Relaxed structures: Hf3SnN2

One point defect at a time was put into Hf3SnN2: N vacancy; Hf vacancy (3-fold site). The perfect cell has 36 atoms. Its lattice was held, and the atoms relaxed.

A neutral N vacancy in Hf3SnN2 (P63/mmc), 36-atom cell, relaxed in r2SCAN:
{"group": "P31m", "cell": {"a": 5.537, "c": 20.141}, "sites": [["Hf", "1a", 0, 0, 0.6285], ["Hf", "1a", 0, 0, 0.8689], ["Hf", "2b", "1/3", "2/3", 0.63], ["Hf", "2b", "1/3", "2/3", 0.8686], ["Hf", "3c", 0, 0.3338, 0], ["Hf", "3c", 0, 0.3416, 0.5004], ["Hf", "3c", 0, 0.6609, 0.371], ["Hf", "3c", 0, 0.6664, 0.1304], ["N", "1a", 0, 0, 0.0627], ["N", "2b", "1/3", "2/3", 0.0629], ["N", "2b", "1/3", "2/3", 0.4366], ["N", "3c", 0, 0.6632, 0.5643], ["N", "3c", 0, 0.6666, 0.9367], ["Sn", "3c", 0, 0.3307, 0.2507], ["Sn", "3c", 0, 0.3321, 0.7491]]}

A neutral N vacancy in Hf3SnN2 (P63/mmc), 36-atom cell, relaxed in PBEsol:
{"group": "P31m", "cell": {"a": 5.514, "c": 19.938}, "sites": [["Hf", "1a", 0, 0, 0.6281], ["Hf", "1a", 0, 0, 0.8694], ["Hf", "2b", "1/3", "2/3", 0.63], ["Hf", "2b", "1/3", "2/3", 0.869], ["Hf", "3c", 0, 0.3336, 0.9999], ["Hf", "3c", 0, 0.3425, 0.5007], ["Hf", "3c", 0, 0.6606, 0.3709], ["Hf", "3c", 0, 0.6666, 0.1299], ["N", "1a", 0, 0, 0.064], ["N", "2b", "1/3", "2/3", 0.0642], ["N", "2b", "1/3", "2/3", 0.4357], ["N", "3c", 0, 0.6637, 0.565], ["N", "3c", 0, 0.6666, 0.9354], ["Sn", "3c", 0, 0.331, 0.2505], ["Sn", "3c", 0, 0.332, 0.7493]]}

A neutral Hf vacancy (3-fold site) in Hf3SnN2 (P63/mmc), 36-atom cell, relaxed in r2SCAN:
{"group": "P31m", "cell": {"a": 5.537, "c": 20.141}, "sites": [["Hf", "1a", 0, 0, 0.6327], ["Hf", "2b", "1/3", "2/3", 0.6316], ["Hf", "2b", "1/3", "2/3", 0.8734], ["Hf", "3c", 0, 0.3222, 0.9976], ["Hf", "3c", 0, 0.3332, 0.501], ["Hf", "3c", 0, 0.6657, 0.1281], ["Hf", "3c", 0, 0.6666, 0.369], ["N", "1a", 0, 0, 0.0649], ["N", "1a", 0, 0, 0.4374], ["N", "2b", "1/3", "2/3", 0.0608], ["N", "2b", "1/3", "2/3", 0.4376], ["N", "3c", 0, 0.6498, 0.9341], ["N", "3c", 0, 0.6669, 0.5641], ["Sn", "3c", 0, 0.3287, 0.7536], ["Sn", "3c", 0, 0.3329, 0.2486]]}

A neutral Hf vacancy (3-fold site) in Hf3SnN2 (P63/mmc), 36-atom cell, relaxed in PBEsol:
{"group": "P31m", "cell": {"a": 5.514, "c": 19.938}, "sites": [["Hf", "1a", 0, 0, 0.6322], ["Hf", "2b", "1/3", "2/3", 0.631], ["Hf", "2b", "1/3", "2/3", 0.874], ["Hf", "3c", 0, 0.3221, 0.998], ["Hf", "3c", 0, 0.3331, 0.5008], ["Hf", "3c", 0, 0.6656, 0.1277], ["Hf", "3c", 0, 0.6667, 0.3693], ["N", "1a", 0, 0, 0.066], ["N", "1a", 0, 0, 0.436], ["N", "2b", "1/3", "2/3", 0.0621], ["N", "2b", "1/3", "2/3", 0.4362], ["N", "3c", 0, 0.6525, 0.9335], ["N", "3c", 0, 0.6671, 0.5652], ["Sn", "3c", 0, 0.3286, 0.7534], ["Sn", "3c", 0, 0.3331, 0.2486]]}
